Relaxed structures: Fe3Pt4In

In Fe3Pt4In, a fraction x of the Fe atoms was replaced by Ni. Every composition used one cell of 16 atoms with 6 of these sites, and the atoms and the lattice relaxed.

Fe3Pt4In (Pmmm), spin-polarized, relaxed in r2SCAN:
{"group": "Pmmm", "cell": {"a": 3.798, "b": 3.965, "c": 7.874}, "sites": [["Fe", "1a", 0, 0, 0], ["Fe", "2r", 0, 0.5, 0.2273], ["In", "1c", 0, 0, 0.5], ["Pt", "1f", 0.5, 0.5, 0], ["Pt", "1h", 0.5, 0.5, 0.5], ["Pt", "2s", 0.5, 0, 0.2396]]}

Fe2NiPt4In (Fmmm), spin-polarized, relaxed in PBEsol:
{"group": "Fmmm", "cell": {"a": 7.521, "b": 7.762, "c": 15.601}, "sites": [["Fe", "8c", 0, 0.25, 0.25], ["Fe", "8i", 0, 0, 0.1347], ["In", "8h", 0, 0.2186, 0.5], ["Ni", "8i", 0, 0, 0.3624], ["Pt", "8d", 0.25, 0, 0.25], ["Pt", "8g", 0.2184, 0, 0], ["Pt", "16j", 0.25, 0.25, 0.1303]]}

Fe3Ni3Pt8In2 (Fmm2), spin-polarized, relaxed in PBEsol:
{"group": "Fmm2", "cell": {"a": 7.49, "b": 7.78, "c": 15.537}, "sites": [["Fe", "4a", 0, 0, 0.8667], ["Fe", "8c", 0, 0.2468, 0.249], ["In", "8c", 0, 0.2288, 0.5008], ["Ni", "4a", 0, 0, 0.1338], ["Ni", "4a", 0, 0, 0.3641], ["Ni", "4a", 0, 0, 0.6359], ["Pt", "8b", 0.25, 0.25, 0.1309], ["Pt", "8b", 0.25, 0.25, 0.3689], ["Pt", "8d", 0.2287, 0, 0.0002], ["Pt", "8d", 0.2481, 0, 0.7499]]}

FeNi5Pt8In2 (Fmmm), spin-polarized, relaxed in PBEsol:
{"group": "Fmmm", "cell": {"a": 7.444, "b": 7.778, "c": 15.46}, "sites": [["Fe", "4a", 0, 0, 0], ["In", "8i", 0, 0, 0.2486], ["Ni", "4b", 0, 0, 0.5], ["Ni", "16m", 0, 0.2485, 0.1166], ["Pt", "8e", 0.25, 0.25, 0], ["Pt", "8f", 0.25, 0.25, 0.25], ["Pt", "16n", 0.248, 0, 0.3815]]}

Ni3Pt4In (Pmmm), spin-polarized, relaxed in r2SCAN:
{"group": "Pmmm", "cell": {"a": 3.695, "b": 3.931, "c": 7.814}, "sites": [["In", "1c", 0, 0, 0.5], ["Ni", "1a", 0, 0, 0], ["Ni", "2r", 0, 0.5, 0.2364], ["Pt", "1f", 0.5, 0.5, 0], ["Pt", "1h", 0.5, 0.5, 0.5], ["Pt", "2s", 0.5, 0, 0.2362]]}

Ni3Pt4In (Pmmm), spin-polarized, relaxed in PBEsol:
{"group": "Pmmm", "cell": {"a": 3.71, "b": 3.885, "c": 7.721}, "sites": [["In", "1c", 0, 0, 0.5], ["Ni", "1a", 0, 0, 0], ["Ni", "2r", 0, 0.5, 0.2333], ["Pt", "1f", 0.5, 0.5, 0], ["Pt", "1h", 0.5, 0.5, 0.5], ["Pt", "2s", 0.5, 0, 0.2372]]}
